Relaxed structures: In5Au2SnSb

In In5Au2SnSb, every In atom was replaced by Ga, Pd or Ag. Each began in the structure of In5Au2SnSb, and the atoms and the lattice relaxed within its symmetry.

In5Au2SnSb (Imm2), relaxed in OFR2 (VASP):
{"group": "Imm2", "cell": {"a": 5.071, "b": 13.768, "c": 6.657}, "sites": [["Au", "4d", 0, 0.3337, 0.002], ["In", "2b", 0, 0.5, 0.7574], ["In", "4d", 0, 0.1768, 0.2723], ["In", "4d", 0, 0.1801, 0.7266], ["Sb", "2a", 0, 0, 0.995], ["Sn", "2b", 0, 0.5, 0.2458]]}

In5Au2SnSb (Imm2), relaxed in r2SCAN (VASP):
{"group": "Imm2", "cell": {"a": 5.124, "b": 13.91, "c": 6.696}, "sites": [["Au", "4d", 0, 0.334, 0.0025], ["In", "2b", 0, 0.5, 0.7577], ["In", "4d", 0, 0.1769, 0.2719], ["In", "4d", 0, 0.1809, 0.7271], ["Sb", "2a", 0, 0, 0.9942], ["Sn", "2b", 0, 0.5, 0.2451]]}

Ga5Au2SnSb (Imm2), unstable to distortion according to a learned potential, relaxed in r2SCAN (VASP):
{"group": "Imm2", "cell": {"a": 4.413, "b": 13.317, "c": 6.759}, "sites": [["Au", "4d", 0, 0.3238, 0.9892], ["Ga", "2b", 0, 0.5, 0.7939], ["Ga", "4d", 0, 0.1804, 0.2651], ["Ga", "4d", 0, 0.1809, 0.7176], ["Sb", "2a", 0, 0, 0.0332], ["Sn", "2b", 0, 0.5, 0.229]]}

Ag5Au2SnSb (Imm2), unstable to distortion according to a learned potential, relaxed in OFR2 (VASP):
{"group": "Imm2", "cell": {"a": 4.802, "b": 8.858, "c": 8.216}, "sites": [["Ag", "2b", 0, 0.5, 0.7122], ["Ag", "4d", 0, 0.1656, 0.3212], ["Ag", "4d", 0, 0.18, 0.6783], ["Au", "4d", 0, 0.3229, 0.9971], ["Sb", "2a", 0, 0, 0.015], ["Sn", "2b", 0, 0.5, 0.2794]]}

Ag5Au2SnSb (Imm2), unstable to distortion according to a learned potential, relaxed in r2SCAN (VASP) (doubtful: it relaxed to a cell whose proportions differ from the given one's by over 8%):
{"group": "Imm2", "cell": {"a": 4.767, "b": 9.743, "c": 8.04}, "sites": [["Ag", "2b", 0, 0.5, 0.2623], ["Ag", "4d", 0, 0.1534, 0.6767], ["Ag", "4d", 0, 0.2029, 0.3192], ["Au", "4d", 0, 0.2988, 0.9948], ["Sb", "2a", 0, 0, 0.0024], ["Sn", "2b", 0, 0.5, 0.754]]}

Ag5Au2SnSb (Imm2), held on the lattice of In5Au2SnSb, relaxed in PBEsol (VASP):
{"group": "Imm2", "cell": {"a": 5.051, "b": 13.793, "c": 6.691}, "sites": [["Ag", "2b", 0, 0.5, 0.7835], ["Ag", "4d", 0, 0.1595, 0.3002], ["Ag", "4d", 0, 0.2858, 0.6241], ["Au", "4d", 0, 0.3252, 0.0354], ["Sb", "2a", 0, 0, 0.044], ["Sn", "2b", 0, 0.5, 0.2531]]}
